Relaxed structures: InGa5Al2N8

One point defect at a time was put into InGa5Al2N8: N vacancy (site 3 of 8); Al interstitial; Cu interstitial. The perfect cell has 48 atoms. Its lattice was held, and the atoms relaxed.

InGa5Al2N8 (P3m1), relaxed in r2SCAN:
{"group": "P3m1", "cell": {"a": 3.203, "c": 20.928}, "sites": [["Al", "1a", 0, 0, 0.1284], ["Al", "1c", "2/3", "1/3", 0.0108], ["Ga", "1a", 0, 0, 0.3728], ["Ga", "1a", 0, 0, 0.6198], ["Ga", "1c", "2/3", "1/3", 0.2494], ["Ga", "1c", "2/3", "1/3", 0.4963], ["Ga", "1c", "2/3", "1/3", 0.7432], ["In", "1a", 0, 0, 0.8791], ["N", "1a", 0, 0, 0.2186], ["N", "1a", 0, 0, 0.4661], ["N", "1a", 0, 0, 0.7131], ["N", "1a", 0, 0, 0.9839], ["N", "1c", "2/3", "1/3", 0.101], ["N", "1c", "2/3", "1/3", 0.3426], ["N", "1c", "2/3", "1/3", 0.5896], ["N", "1c", "2/3", "1/3", 0.8352]]}

InGa5Al2N8 (P3m1), relaxed in PBEsol:
{"group": "P3m1", "cell": {"a": 3.203, "c": 20.926}, "sites": [["Al", "1a", 0, 0, 0.8718], ["Al", "1b", "1/3", "2/3", 0.9896], ["Ga", "1a", 0, 0, 0.3801], ["Ga", "1a", 0, 0, 0.6271], ["Ga", "1b", "1/3", "2/3", 0.2567], ["Ga", "1b", "1/3", "2/3", 0.5036], ["Ga", "1b", "1/3", "2/3", 0.7506], ["In", "1a", 0, 0, 0.1208], ["N", "1a", 0, 0, 0.0164], ["N", "1a", 0, 0, 0.2867], ["N", "1a", 0, 0, 0.5338], ["N", "1a", 0, 0, 0.7813], ["N", "1b", "1/3", "2/3", 0.1646], ["N", "1b", "1/3", "2/3", 0.4103], ["N", "1b", "1/3", "2/3", 0.6573], ["N", "1b", "1/3", "2/3", 0.8992]]}

InGa5Al2N8 (P3m1), relaxed in r2SCAN+D4:
{"group": "P3m1", "cell": {"a": 3.193, "c": 20.864}, "sites": [["Al", "1a", 0, 0, 0.1285], ["Al", "1c", "2/3", "1/3", 0.0108], ["Ga", "1a", 0, 0, 0.3728], ["Ga", "1a", 0, 0, 0.6198], ["Ga", "1c", "2/3", "1/3", 0.2494], ["Ga", "1c", "2/3", "1/3", 0.4963], ["Ga", "1c", "2/3", "1/3", 0.7431], ["In", "1a", 0, 0, 0.8792], ["N", "1a", 0, 0, 0.2187], ["N", "1a", 0, 0, 0.4661], ["N", "1a", 0, 0, 0.713], ["N", "1a", 0, 0, 0.9839], ["N", "1c", "2/3", "1/3", 0.101], ["N", "1c", "2/3", "1/3", 0.3427], ["N", "1c", "2/3", "1/3", 0.5896], ["N", "1c", "2/3", "1/3", 0.8351]]}

A neutral N vacancy (site 3 of 8) in InGa5Al2N8 (P3m1), 48-atom cell, relaxed in r2SCAN:
{"group": "P31m", "cell": {"a": 5.548, "c": 20.928}, "sites": [["Al", "1a", 0, 0, 0.1284], ["Al", "2b", "1/3", "2/3", 0.129], ["Al", "3c", 0, 0.6665, 0.0112], ["Ga", "1a", 0, 0, 0.3772], ["Ga", "1a", 0, 0, 0.6201], ["Ga", "2b", "1/3", "2/3", 0.3729], ["Ga", "2b", "1/3", "2/3", 0.6184], ["Ga", "3c", 0, 0.6661, 0.7429], ["Ga", "3c", 0, 0.6687, 0.2499], ["Ga", "3c", 0, 0.6728, 0.4948], ["In", "1a", 0, 0, 0.879], ["In", "2b", "1/3", "2/3", 0.8792], ["N", "1a", 0, 0, 0.2189], ["N", "1a", 0, 0, 0.7127], ["N", "1a", 0, 0, 0.9846], ["N", "2b", "1/3", "2/3", 0.2198], ["N", "2b", "1/3", "2/3", 0.4656], ["N", "2b", "1/3", "2/3", 0.7116], ["N", "2b", "1/3", "2/3", 0.9845], ["N", "3c", 0, 0.6662, 0.8347], ["N", "3c", 0, 0.6663, 0.1018], ["N", "3c", 0, 0.6691, 0.588], ["N", "3c", 0, 0.6695, 0.3438]]}

A neutral N vacancy (site 3 of 8) in InGa5Al2N8 (P3m1), 48-atom cell, relaxed in PBEsol:
{"group": "P31m", "cell": {"a": 5.548, "c": 20.926}, "sites": [["Al", "1a", 0, 0, 0.1282], ["Al", "2b", "1/3", "2/3", 0.1288], ["Al", "3c", 0, 0.6665, 0.0108], ["Ga", "1a", 0, 0, 0.3769], ["Ga", "1a", 0, 0, 0.6203], ["Ga", "2b", "1/3", "2/3", 0.3729], ["Ga", "2b", "1/3", "2/3", 0.6186], ["Ga", "3c", 0, 0.6661, 0.743], ["Ga", "3c", 0, 0.6686, 0.2498], ["Ga", "3c", 0, 0.6737, 0.4949], ["In", "1a", 0, 0, 0.8791], ["In", "2b", "1/3", "2/3", 0.8794], ["N", "1a", 0, 0, 0.2189], ["N", "1a", 0, 0, 0.7129], ["N", "1a", 0, 0, 0.9842], ["N", "2b", "1/3", "2/3", 0.2199], ["N", "2b", "1/3", "2/3", 0.4657], ["N", "2b", "1/3", "2/3", 0.7117], ["N", "2b", "1/3", "2/3", 0.9841], ["N", "3c", 0, 0.6662, 0.8349], ["N", "3c", 0, 0.6663, 0.1016], ["N", "3c", 0, 0.6692, 0.5882], ["N", "3c", 0, 0.6693, 0.3439]]}

A neutral N vacancy (site 3 of 8) in InGa5Al2N8 (P3m1), 48-atom cell, relaxed in r2SCAN+D4:
{"group": "P31m", "cell": {"a": 5.531, "c": 20.864}, "sites": [["Al", "1a", 0, 0, 0.1285], ["Al", "2b", "1/3", "2/3", 0.1291], ["Al", "3c", 0, 0.6665, 0.0112], ["Ga", "1a", 0, 0, 0.3778], ["Ga", "1a", 0, 0, 0.62], ["Ga", "2b", "1/3", "2/3", 0.373], ["Ga", "2b", "1/3", "2/3", 0.6182], ["Ga", "3c", 0, 0.666, 0.7427], ["Ga", "3c", 0, 0.6689, 0.25], ["Ga", "3c", 0, 0.6737, 0.4946], ["In", "1a", 0, 0, 0.879], ["In", "2b", "1/3", "2/3", 0.8793], ["N", "1a", 0, 0, 0.219], ["N", "1a", 0, 0, 0.7126], ["N", "1a", 0, 0, 0.9845], ["N", "2b", "1/3", "2/3", 0.22], ["N", "2b", "1/3", "2/3", 0.4656], ["N", "2b", "1/3", "2/3", 0.7114], ["N", "2b", "1/3", "2/3", 0.9845], ["N", "3c", 0, 0.6662, 0.8345], ["N", "3c", 0, 0.6663, 0.1019], ["N", "3c", 0, 0.6694, 0.5878], ["N", "3c", 0, 0.6698, 0.344]]}

A neutral Al interstitial in InGa5Al2N8 (P3m1), 48-atom cell, relaxed in r2SCAN:
49
Lattice="0 5.5479 0 -4.8046 -2.774 0 0 0 20.9283" pbc="T T T"
Al 0 3.832 0.301
Al -3.197 -1.71 0.362
Al -1.607 1.064 0.362
N -3.192 -1.747 2.228
N -1.613 1.027 2.228
N 0 3.782 2.19
Al -3.206 0.093 2.746
Al 0 0.087 2.717
Al -1.599 2.867 2.746
N -3.204 0.045 4.62
N 0 0.043 4.605
N -1.601 2.819 4.62
Ga -3.204 -1.81 5.208
Ga -1.601 0.964 5.208
Ga 0 3.738 5.204
N 0 3.673 7.141
N -1.605 0.906 7.156
N -3.2 3.679 7.156
Ga -3.211 -0.021 7.741
Ga -1.594 2.753 7.741
Ga 0 5.513 7.716
N 0 5.445 9.647
N -3.216 -0.076 9.694
N -1.589 2.698 9.694
Ga -1.58 0.825 10.232
Ga -3.225 3.599 10.232
Ga 0 3.63 10.317
N -1.555 0.76 12.154
N -3.25 3.534 12.154
N 0 3.574 12.32
Ga -3.127 -0.17 12.711
Ga -1.678 2.604 12.711
Ga 0 5.434 12.943
N -3.014 -0.43 14.59
N -1.792 2.343 14.59
N 0 0.305 14.954
Al -0.001 2.287 15.03
Ga -1.921 0.705 15.555
Ga -2.884 3.48 15.556
Ga -0.002 4.275 16.208
N -3.132 -1.638 17.397
N -1.668 1.135 17.396
N -4.802 1.362 18.074
In -3.159 0.181 18.529
In -1.642 2.954 18.529
In -4.803 -2.244 18.654
N -3.182 0.132 20.723
N -1.623 2.906 20.723
N 0 0.16 20.826

A neutral Al interstitial in InGa5Al2N8 (P3m1), 48-atom cell, relaxed in r2SCAN+D4:
49
Lattice="0 5.5306 0 -4.7897 -2.7653 0 0 0 20.8642" pbc="T T T"
Al 0 3.822 0.299
Al -3.187 -1.703 0.362
Al -1.602 1.063 0.362
N -3.181 -1.74 2.223
N -1.608 1.025 2.223
N 0 3.771 2.184
Al -3.196 0.094 2.738
Al 0 0.088 2.709
Al -1.593 2.859 2.738
N -3.194 0.045 4.608
N 0 0.043 4.593
N -1.596 2.811 4.608
Ga -3.194 -1.804 5.193
Ga -1.596 0.962 5.193
Ga 0 3.727 5.189
N -1.6 0.902 7.136
N -3.19 3.668 7.136
N 0 3.661 7.12
Ga -3.201 -0.021 7.719
Ga -1.589 2.744 7.719
Ga 0 5.496 7.692
N 0 5.426 9.617
N -3.207 -0.077 9.666
N -1.583 2.689 9.665
Ga -1.574 0.82 10.2
Ga -3.215 3.586 10.199
Ga 0 3.618 10.287
N -1.548 0.754 12.116
N -3.242 3.52 12.116
N 0 3.561 12.282
Ga -3.118 -0.171 12.668
Ga -1.672 2.594 12.669
Ga 0 5.413 12.905
N -3.003 -0.434 14.541
N -1.786 2.332 14.541
N 0 0.297 14.908
Al 0 2.275 14.985
Ga -1.917 0.699 15.506
Ga -2.872 3.464 15.506
Ga 0 4.26 16.158
N -3.123 -1.627 17.339
N -1.666 1.139 17.338
N 0 4.129 18.022
In -3.148 0.185 18.473
In -1.641 2.95 18.473
In 0 0.537 18.596
N -3.171 0.134 20.659
N -1.618 2.899 20.659
N 0 0.162 20.763

A neutral Cu interstitial in InGa5Al2N8 (P3m1), 48-atom cell, spin-polarized, relaxed in r2SCAN:
{"group": "P31m", "cell": {"a": 5.548, "c": 20.928}, "sites": [["Al", "3c", 0, 0.3475, 0.0193], ["Al", "3c", 0, 0.6677, 0.1338], ["Cu", "1a", 0, 0, 0.949], ["Ga", "3c", 0, 0.3334, 0.4937], ["Ga", "3c", 0, 0.3336, 0.2521], ["Ga", "3c", 0, 0.3347, 0.7352], ["Ga", "3c", 0, 0.6667, 0.3728], ["Ga", "3c", 0, 0.667, 0.6145], ["In", "3c", 0, 0.6649, 0.8705], ["N", "3c", 0, 0.3334, 0.3442], ["N", "3c", 0, 0.3335, 0.5858], ["N", "3c", 0, 0.3352, 0.108], ["N", "3c", 0, 0.3366, 0.8265], ["N", "3c", 0, 0.6667, 0.465], ["N", "3c", 0, 0.6671, 0.2229], ["N", "3c", 0, 0.6677, 0.7067], ["N", "3c", 0, 0.67, 0.993]]}

A neutral Cu interstitial in InGa5Al2N8 (P3m1), 48-atom cell, spin-polarized, relaxed in PBEsol:
{"group": "P31m", "cell": {"a": 5.548, "c": 20.926}, "sites": [["Al", "3c", 0, 0.3481, 0.0185], ["Al", "3c", 0, 0.6677, 0.1333], ["Cu", "1a", 0, 0, 0.9493], ["Ga", "3c", 0, 0.3334, 0.4938], ["Ga", "3c", 0, 0.3336, 0.2519], ["Ga", "3c", 0, 0.3344, 0.7358], ["Ga", "3c", 0, 0.6667, 0.3729], ["Ga", "3c", 0, 0.6669, 0.6148], ["In", "3c", 0, 0.6632, 0.8711], ["N", "3c", 0, 0.3334, 0.3441], ["N", "3c", 0, 0.3335, 0.5861], ["N", "3c", 0, 0.335, 0.8272], ["N", "3c", 0, 0.3352, 0.1075], ["N", "3c", 0, 0.6667, 0.4651], ["N", "3c", 0, 0.6672, 0.2227], ["N", "3c", 0, 0.6676, 0.7072], ["N", "3c", 0, 0.6701, 0.9919]]}

A neutral Cu interstitial in InGa5Al2N8 (P3m1), 48-atom cell, spin-polarized, relaxed in r2SCAN+D4 (doubtful):
{"group": "P31m", "cell": {"a": 5.531, "c": 20.864}, "sites": [["Al", "3c", 0, 0.3473, 0.0194], ["Al", "3c", 0, 0.6677, 0.1338], ["Cu", "1a", 0, 0, 0.9494], ["Ga", "3c", 0, 0.3334, 0.4936], ["Ga", "3c", 0, 0.3336, 0.2521], ["Ga", "3c", 0, 0.3351, 0.7351], ["Ga", "3c", 0, 0.6667, 0.3728], ["Ga", "3c", 0, 0.6671, 0.6144], ["In", "3c", 0, 0.6673, 0.8704], ["N", "3c", 0, 0.3334, 0.3443], ["N", "3c", 0, 0.3336, 0.5858], ["N", "3c", 0, 0.3351, 0.1082], ["N", "3c", 0, 0.3391, 0.8262], ["N", "3c", 0, 0.6667, 0.465], ["N", "3c", 0, 0.6671, 0.223], ["N", "3c", 0, 0.668, 0.7066], ["N", "3c", 0, 0.6694, 0.9934]]}
